Relaxed structures: Ga5P2As3

Films of Ga5P2As3 with (010) faces were cut to different thicknesses. Each has the bulk's composition, and bare surfaces. Indices refer to the conventional cell of the ordered crystal (Cm). On the cubic axes of the simpler crystal in which P and As aren't told apart, (010) is of the type {110}. The in-plane lattice was held at the bulk's, and all atoms relaxed.

The (010) surface of Ga5P2As3 (Cm), 3.9 Å film, relaxed in PBEsol (VASP):
20
Lattice="11.8093 -0.0001 0 -2.629 9.2816 0 0 0 14.9696" pbc="T T F"
As 4.143 6.9 6.122
As 8.138 1.362 6.182
As 2.76 3.142 6.172
P 9.415 5.053 6.439
P -1.158 8.714 6.432
Ga 4.386 4.69 7.109
Ga 3.049 0.957 7.2
Ga 5.722 8.43 7.167
Ga 9.671 2.898 7.279
Ga -0.881 6.583 7.323
Ga 6.338 1.942 7.646
Ga 2.452 7.539 7.691
Ga 1.132 3.789 7.803
Ga 7.639 5.598 7.77
Ga 11.606 0.049 7.861
P 4.825 0.412 8.53
P 6.061 4.073 8.538
As -0.447 2.259 8.848
As 0.919 6.003 8.788
As 7.35 7.782 8.798

The (010) surface of Ga5P2As3 (Cm), 5.9 Å film, relaxed in PBEsol (VASP):
30
Lattice="11.8093 -0.0001 0 -2.629 9.2816 0 0 0 16.9392" pbc="T T F"
As 7.788 1.463 6.227
As 2.646 3.195 6.222
As 3.896 6.954 6.222
P 9.145 5.142 6.34
P -1.298 8.804 6.339
Ga 5.693 8.458 6.833
Ga 3.118 0.909 6.89
Ga 9.619 2.926 6.857
Ga 4.452 4.68 6.871
Ga -0.91 6.574 6.879
P 4.788 0.385 8.47
Ga 6.719 1.806 8.47
As -0.459 2.264 8.47
Ga 1.617 3.603 8.47
P 6.087 4.107 8.47
Ga 8.076 5.447 8.47
As 0.854 5.966 8.47
Ga 2.879 7.386 8.47
As 7.401 7.826 8.47
Ga -2.335 9.181 8.47
Ga 3.118 0.909 10.05
Ga 9.619 2.926 10.083
Ga 4.452 4.68 10.068
Ga -0.91 6.574 10.06
Ga 5.693 8.458 10.106
P 9.145 5.142 10.599
P -1.298 8.804 10.601
As 7.788 1.463 10.713
As 2.646 3.195 10.718
As 3.896 6.954 10.718

The (010) surface of Ga5P2As3 (Cm), 7.9 Å film, relaxed in PBEsol (VASP):
40
Lattice="11.8093 -0.0001 0 -2.629 9.2816 0 0 0 18.9088" pbc="T T F"
As 7.781 1.448 6.205
As 2.669 3.205 6.188
As 3.906 6.951 6.21
P 9.136 5.137 6.334
P -1.306 8.814 6.326
Ga 9.558 2.933 6.937
Ga 5.649 8.468 6.936
Ga 3.054 0.943 6.993
Ga 4.404 4.702 6.992
Ga -0.972 6.601 6.964
Ga 1.488 3.668 8.303
Ga 2.768 7.437 8.347
Ga 6.625 1.826 8.358
Ga 8 5.457 8.382
Ga -2.437 9.214 8.359
P 4.714 0.418 8.536
As -0.523 2.282 8.495
P 6.039 4.12 8.547
As 0.775 6.007 8.51
As 7.354 7.826 8.527
As 7.994 1.367 10.399
As 2.764 3.185 10.382
P 9.304 5.058 10.373
As 4.067 6.923 10.414
P -1.18 8.761 10.362
Ga 3.41 0.816 10.527
Ga 4.782 4.573 10.55
Ga 9.987 2.796 10.562
Ga -0.594 6.467 10.551
Ga 6.078 8.308 10.605
Ga 11.623 0.061 11.917
Ga 6.247 1.961 11.945
Ga 7.644 5.583 11.916
Ga 1.059 3.827 11.973
Ga 2.339 7.573 11.972
P 4.545 0.496 12.575
P 5.913 4.173 12.583
As 11.125 2.31 12.699
As 0.562 6.089 12.704
As 7.259 7.845 12.72
